Relaxed structures: InGaS2

Sheets with different numbers of (0001) layers were taken from layered InGaS2, stacked as in the bulk. Each sheet stands free in vacuum, and its atoms and in-plane lattice relaxed.

A sheet of InGaS2 (P-3m1), 2 layers, relaxed in PBE+D3(BJ) (VASP):
8
Lattice="3.7221 0 0 -1.861 3.2234 0 0 0 25.8323" pbc="T T F"
S 1.861 1.074 6.487
Ga 0 2.149 7.527
In 0 2.149 10.155
S 1.861 1.074 11.429
S 0 2.149 14.404
In 1.861 1.074 15.677
Ga 1.861 1.074 18.305
S 0 2.149 19.345
